Relaxed structures: KMgAs

Biaxial strain was applied to KMgAs in the (100) plane. Positive strain is tensile. Indices refer to the conventional cell of the ordered crystal (P4/nmm). The atoms and the rest of the lattice relaxed, so that the only stress is the imposed one.

KMgAs (P4/nmm), -3% biaxial strain in the (100) plane, relaxed in PBE (VASP):
{"group": "Pmmn", "origin": 2, "cell": {"a": 4.44, "b": 4.632, "c": 7.632}, "sites": [["As", "2b", 0.25, 0.75, 0.1956], ["K", "2b", 0.25, 0.75, 0.6408], ["Mg", "2a", 0.25, 0.25, 0.001]]}

KMgAs (P4/nmm), -1.5% biaxial strain in the (100) plane, relaxed in PBE (VASP):
{"group": "Pmmn", "origin": 2, "cell": {"a": 4.508, "b": 4.603, "c": 7.75}, "sites": [["As", "2b", 0.25, 0.75, 0.1936], ["K", "2b", 0.25, 0.75, 0.6423], ["Mg", "2a", 0.25, 0.25, 0.0003]]}

KMgAs (P4/nmm), +1.5% biaxial strain in the (100) plane, relaxed in PBE (VASP):
{"group": "Pmmn", "origin": 2, "cell": {"a": 4.555, "b": 4.646, "c": 7.987}, "sites": [["As", "2b", 0.25, 0.75, 0.189], ["K", "2b", 0.25, 0.75, 0.6471], ["Mg", "2a", 0.25, 0.25, 0]]}

KMgAs (P4/nmm), +3% biaxial strain in the (100) plane, relaxed in PBE (VASP):
{"group": "Pmmn", "origin": 2, "cell": {"a": 4.535, "b": 4.714, "c": 8.105}, "sites": [["As", "2b", 0.25, 0.75, 0.1865], ["K", "2b", 0.25, 0.75, 0.6504], ["Mg", "2a", 0.25, 0.25, 0.9999]]}

KMgAs (P4/nmm), +3% biaxial strain in the (100) plane, other dimensions held, relaxed in PBE (VASP):
{"group": "Pmmn", "origin": 2, "cell": {"a": 4.577, "b": 4.714, "c": 8.105}, "sites": [["As", "2b", 0.25, 0.75, 0.1855], ["K", "2b", 0.25, 0.75, 0.6512], ["Mg", "2a", 0.25, 0.25, 0.9998]]}
